Relaxed structures: ScTe

Films of ScTe with (10-10) faces were cut to different thicknesses. Each has the bulk's composition, and bare surfaces. The in-plane lattice was held at the bulk's, and all atoms relaxed.

The (10-10) surface of ScTe (P63/mmc), 3.5 Å film, relaxed in PBEsol (GPAW):
4
Lattice="4.0262 0 0 0 6.9599 0 0 0 15.3357" pbc="T T F"
Te 0 1.74 6.562
Sc 2.013 0 7.668
Sc 2.013 3.48 7.668
Te 0 5.22 8.774

The (10-10) surface of ScTe (P63/mmc), 7.0 Å film, relaxed in PBEsol (GPAW):
8
Lattice="4.0262 0 0 0 6.9599 0 0 0 18.8394" pbc="T T F"
Te 0 1.74 6.421
Sc 2.013 0.193 7.836
Sc 2.013 3.287 7.836
Te 0 5.22 8.628
Te 2.013 1.74 10.211
Sc 0 3.673 11.003
Sc 0 6.767 11.003
Te 2.013 5.22 12.419

The (10-10) surface of ScTe (P63/mmc), 14.0 Å film, relaxed in PBEsol (GPAW):
16
Lattice="4.0262 0 0 0 6.9599 0 0 0 25.8466" pbc="T T F"
Te 0 1.74 6.461
Sc 2.013 0.14 7.812
Sc 2.013 3.34 7.812
Te 0 5.22 8.767
Te 2.013 1.74 10.117
Sc 0 3.531 11.149
Sc 0 6.909 11.149
Te 2.013 5.22 12.369
Te 0 1.74 13.478
Sc 2.013 0.051 14.698
Sc 2.013 3.429 14.698
Te 0 5.22 15.73
Te 2.013 1.74 17.08
Sc 0 3.62 18.035
Sc 0 6.82 18.035
Te 2.013 5.22 19.385
